Relaxed structures: MgZn5S6

A uniaxial stress strained MgZn5S6 along [001]. Positive strain is tensile. The atoms and the rest of the lattice relaxed, so that the only stress is the imposed one.

MgZn5S6 (C222), relaxed in r2SCAN (VASP):
{"group": "C222", "cell": {"a": 5.431, "b": 16.303, "c": 5.429}, "sites": [["Mg", "2a", 0, 0, 0], ["S", "4k", 0.25, 0.25, 0.7529], ["S", "8l", 0.2439, 0.4138, 0.2575], ["Zn", "2c", 0, 0.5, 0.5], ["Zn", "4g", 0, 0.3328, 0], ["Zn", "4h", 0, 0.169, 0.5]]}

MgZn5S6 (C222), -1% uniaxial strain along [001], relaxed in r2SCAN (VASP):
{"group": "C222", "cell": {"a": 5.452, "b": 16.368, "c": 5.374}, "sites": [["Mg", "2a", 0, 0, 0], ["S", "4k", 0.25, 0.25, 0.7526], ["S", "8l", 0.2438, 0.4138, 0.2573], ["Zn", "2c", 0, 0.5, 0.5], ["Zn", "4g", 0, 0.3326, 0], ["Zn", "4h", 0, 0.1689, 0.5]]}

MgZn5S6 (C222), -1% uniaxial strain along [001], relaxed in PBEsol (VASP):
{"group": "C222", "cell": {"a": 5.427, "b": 16.288, "c": 5.352}, "sites": [["Mg", "2a", 0, 0, 0], ["S", "4k", 0.25, 0.25, 0.7526], ["S", "8l", 0.2427, 0.4134, 0.2583], ["Zn", "2c", 0, 0.5, 0.5], ["Zn", "4g", 0, 0.3323, 0], ["Zn", "4h", 0, 0.1688, 0.5]]}

MgZn5S6 (C222), -2% uniaxial strain along [001], relaxed in r2SCAN (VASP):
{"group": "C222", "cell": {"a": 5.473, "b": 16.433, "c": 5.32}, "sites": [["Mg", "2a", 0, 0, 0], ["S", "4k", 0.25, 0.25, 0.7523], ["S", "8l", 0.2437, 0.4138, 0.2571], ["Zn", "2c", 0, 0.5, 0.5], ["Zn", "4g", 0, 0.3324, 0], ["Zn", "4h", 0, 0.1687, 0.5]]}

MgZn5S6 (C222), -2% uniaxial strain along [001], relaxed in PBEsol (VASP):
{"group": "C222", "cell": {"a": 5.448, "b": 16.351, "c": 5.298}, "sites": [["Mg", "2a", 0, 0, 0], ["S", "4k", 0.25, 0.25, 0.7525], ["S", "8l", 0.2427, 0.4134, 0.2582], ["Zn", "2c", 0, 0.5, 0.5], ["Zn", "4g", 0, 0.3322, 0], ["Zn", "4h", 0, 0.1687, 0.5]]}

MgZn5S6 (C222), -3% uniaxial strain along [001], relaxed in r2SCAN (VASP):
{"group": "C222", "cell": {"a": 5.495, "b": 16.497, "c": 5.266}, "sites": [["Mg", "2a", 0, 0, 0], ["S", "4k", 0.25, 0.25, 0.7521], ["S", "8l", 0.2436, 0.4138, 0.2569], ["Zn", "2c", 0, 0.5, 0.5], ["Zn", "4g", 0, 0.3322, 0], ["Zn", "4h", 0, 0.1685, 0.5]]}

MgZn5S6 (C222), -3% uniaxial strain along [001], relaxed in PBEsol (VASP):
{"group": "C222", "cell": {"a": 5.47, "b": 16.415, "c": 5.244}, "sites": [["Mg", "2a", 0, 0, 0], ["S", "4k", 0.25, 0.25, 0.7524], ["S", "8l", 0.2426, 0.4134, 0.258], ["Zn", "2c", 0, 0.5, 0.5], ["Zn", "4g", 0, 0.3322, 0], ["Zn", "4h", 0, 0.1687, 0.5]]}

MgZn5S6 (C222), -3% uniaxial strain along [001], other dimensions held, relaxed in r2SCAN (VASP):
{"group": "C222", "cell": {"a": 5.432, "b": 16.302, "c": 5.266}, "sites": [["Mg", "2a", 0, 0, 0], ["S", "4k", 0.25, 0.25, 0.7528], ["S", "8l", 0.2439, 0.4138, 0.2573], ["Zn", "2c", 0, 0.5, 0.5], ["Zn", "4g", 0, 0.3326, 0], ["Zn", "4h", 0, 0.1689, 0.5]]}

MgZn5S6 (C222), -3% uniaxial strain along [001], other dimensions held, relaxed in PBEsol (VASP):
{"group": "C222", "cell": {"a": 5.406, "b": 16.225, "c": 5.244}, "sites": [["Mg", "2a", 0, 0, 0], ["S", "4k", 0.25, 0.25, 0.7525], ["S", "8l", 0.2428, 0.4135, 0.2581], ["Zn", "2c", 0, 0.5, 0.5], ["Zn", "4g", 0, 0.3323, 0], ["Zn", "4h", 0, 0.1687, 0.5]]}
